Relaxed structures: LiAl3

In LiAl3, every Al atom was replaced by Ga, Ag or In. Each began in the structure of LiAl3, and the atoms and the lattice relaxed within its symmetry.

LiAl3 (Pm-3m), relaxed in r2SCAN (our DFT code):
{"group": "Pm-3m", "cell": {"a": 4.001}, "sites": [["Al", "3c", 0, 0.5, 0.5], ["Li", "1a", 0, 0, 0]]}

LiAl3 (Pm-3m), relaxed in PBEsol+D3(BJ) (GPAW):
{"group": "Pm-3m", "cell": {"a": 3.954}, "sites": [["Al", "3c", 0, 0.5, 0.5], ["Li", "1a", 0, 0, 0]]}

LiAl3 (Pm-3m), relaxed in r2SCAN+D3(BJ)-ATM (our DFT code):
{"group": "Pm-3m", "cell": {"a": 3.979}, "sites": [["Al", "3c", 0, 0.5, 0.5], ["Li", "1a", 0, 0, 0]]}

LiGa3 (Pm-3m), relaxed in r2SCAN (our DFT code):
{"group": "Pm-3m", "cell": {"a": 4.001}, "sites": [["Ga", "3c", 0, 0.5, 0.5], ["Li", "1a", 0, 0, 0]]}

LiGa3 (Pm-3m), relaxed in PBEsol+D3(BJ) (GPAW):
{"group": "Pm-3m", "cell": {"a": 3.946}, "sites": [["Ga", "3c", 0, 0.5, 0.5], ["Li", "1a", 0, 0, 0]]}

LiGa3 (Pm-3m), relaxed in r2SCAN+D3(BJ)-ATM (our DFT code):
{"group": "Pm-3m", "cell": {"a": 3.976}, "sites": [["Ga", "3c", 0, 0.5, 0.5], ["Li", "1a", 0, 0, 0]]}

LiGa3 (Pm-3m), relaxed in LDA (SIESTA):
{"group": "Pm-3m", "cell": {"a": 3.957}, "sites": [["Ga", "3c", 0, 0.5, 0.5], ["Li", "1a", 0, 0, 0]]}

LiAg3 (Pm-3m), relaxed in r2SCAN (our DFT code):
{"group": "Pm-3m", "cell": {"a": 4.044}, "sites": [["Ag", "3c", 0, 0.5, 0.5], ["Li", "1a", 0, 0, 0]]}

LiAg3 (Pm-3m), relaxed in PBEsol+D3(BJ) (GPAW):
{"group": "Pm-3m", "cell": {"a": 3.93}, "sites": [["Ag", "3c", 0, 0.5, 0.5], ["Li", "1a", 0, 0, 0]]}

LiAg3 (Pm-3m), relaxed in r2SCAN+D3(BJ)-ATM (our DFT code):
{"group": "Pm-3m", "cell": {"a": 4.02}, "sites": [["Ag", "3c", 0, 0.5, 0.5], ["Li", "1a", 0, 0, 0]]}

LiAg3 (Pm-3m), relaxed in LDA (SIESTA):
{"group": "Pm-3m", "cell": {"a": 3.951}, "sites": [["Ag", "3c", 0, 0.5, 0.5], ["Li", "1a", 0, 0, 0]]}

LiIn3 (Pm-3m), relaxed in r2SCAN (our DFT code):
{"group": "Pm-3m", "cell": {"a": 4.507}, "sites": [["In", "3c", 0, 0.5, 0.5], ["Li", "1a", 0, 0, 0]]}

LiIn3 (Pm-3m), relaxed in PBEsol+D3(BJ) (GPAW):
{"group": "Pm-3m", "cell": {"a": 4.376}, "sites": [["In", "3c", 0, 0.5, 0.5], ["Li", "1a", 0, 0, 0]]}

LiIn3 (Pm-3m), relaxed in r2SCAN+D3(BJ)-ATM (our DFT code):
{"group": "Pm-3m", "cell": {"a": 4.476}, "sites": [["In", "3c", 0, 0.5, 0.5], ["Li", "1a", 0, 0, 0]]}

LiGa3 (Pm-3m), held on the lattice of LiAl3, relaxed in r2SCAN (our DFT code):
{"group": "Pm-3m", "cell": {"a": 4.001}, "sites": [["Ga", "3c", 0, 0.5, 0.5], ["Li", "1a", 0, 0, 0]]}

LiGa3 (Pm-3m), held on the lattice of LiAl3, relaxed in PBEsol (our DFT code):
{"group": "Pm-3m", "cell": {"a": 4.001}, "sites": [["Ga", "3c", 0, 0.5, 0.5], ["Li", "1a", 0, 0, 0]]}

LiGa3 (Pm-3m), held on the lattice of LiAl3, relaxed in PBEsol+D3(BJ) (GPAW):
{"group": "Pm-3m", "cell": {"a": 3.954}, "sites": [["Ga", "3c", 0, 0.5, 0.5], ["Li", "1a", 0, 0, 0]]}

LiGa3 (Pm-3m), held on the lattice of LiAl3, relaxed in r2SCAN+D3(BJ)-ATM (our DFT code):
{"group": "Pm-3m", "cell": {"a": 3.979}, "sites": [["Ga", "3c", 0, 0.5, 0.5], ["Li", "1a", 0, 0, 0]]}

LiGa3 (Pm-3m), held on the lattice of LiAl3, relaxed in LDA (SIESTA):
{"group": "Pm-3m", "cell": {"a": 3.967}, "sites": [["Ga", "3c", 0, 0.5, 0.5], ["Li", "1a", 0, 0, 0]]}
